Relaxed structures: W2NiCuAl4

Biaxial strain was applied to W2NiCuAl4 in the (001) plane. Positive strain is tensile. The atoms and the rest of the lattice relaxed, so that the only stress is the imposed one.

W2NiCuAl4 (P4/mmm), -0.8% biaxial strain in the (001) plane, relaxed in PBEsol (VASP):
{"group": "P4/mmm", "cell": {"a": 3.776, "c": 7.726}, "sites": [["Al", "4i", 0, 0.5, 0.2466], ["Cu", "1b", 0, 0, 0.5], ["Ni", "1c", 0.5, 0.5, 0], ["W", "1a", 0, 0, 0], ["W", "1d", 0.5, 0.5, 0.5]]}

W2NiCuAl4 (P4/mmm), +0.8% biaxial strain in the (001) plane, relaxed in PBEsol (VASP):
{"group": "P4/mmm", "cell": {"a": 3.837, "c": 7.567}, "sites": [["Al", "4i", 0, 0.5, 0.246], ["Cu", "1b", 0, 0, 0.5], ["Ni", "1c", 0.5, 0.5, 0], ["W", "1a", 0, 0, 0], ["W", "1d", 0.5, 0.5, 0.5]]}

W2NiCuAl4 (P4/mmm), +1.6% biaxial strain in the (001) plane, relaxed in PBEsol (VASP):
{"group": "P4/mmm", "cell": {"a": 3.867, "c": 7.492}, "sites": [["Al", "4i", 0, 0.5, 0.2458], ["Cu", "1b", 0, 0, 0.5], ["Ni", "1c", 0.5, 0.5, 0], ["W", "1a", 0, 0, 0], ["W", "1d", 0.5, 0.5, 0.5]]}

W2NiCuAl4 (P4/mmm), +1.6% biaxial strain in the (001) plane, other dimensions held, relaxed in PBEsol (VASP):
{"group": "P4/mmm", "cell": {"a": 3.867, "c": 7.645}, "sites": [["Al", "4i", 0, 0.5, 0.2458], ["Cu", "1b", 0, 0, 0.5], ["Ni", "1c", 0.5, 0.5, 0], ["W", "1a", 0, 0, 0], ["W", "1d", 0.5, 0.5, 0.5]]}
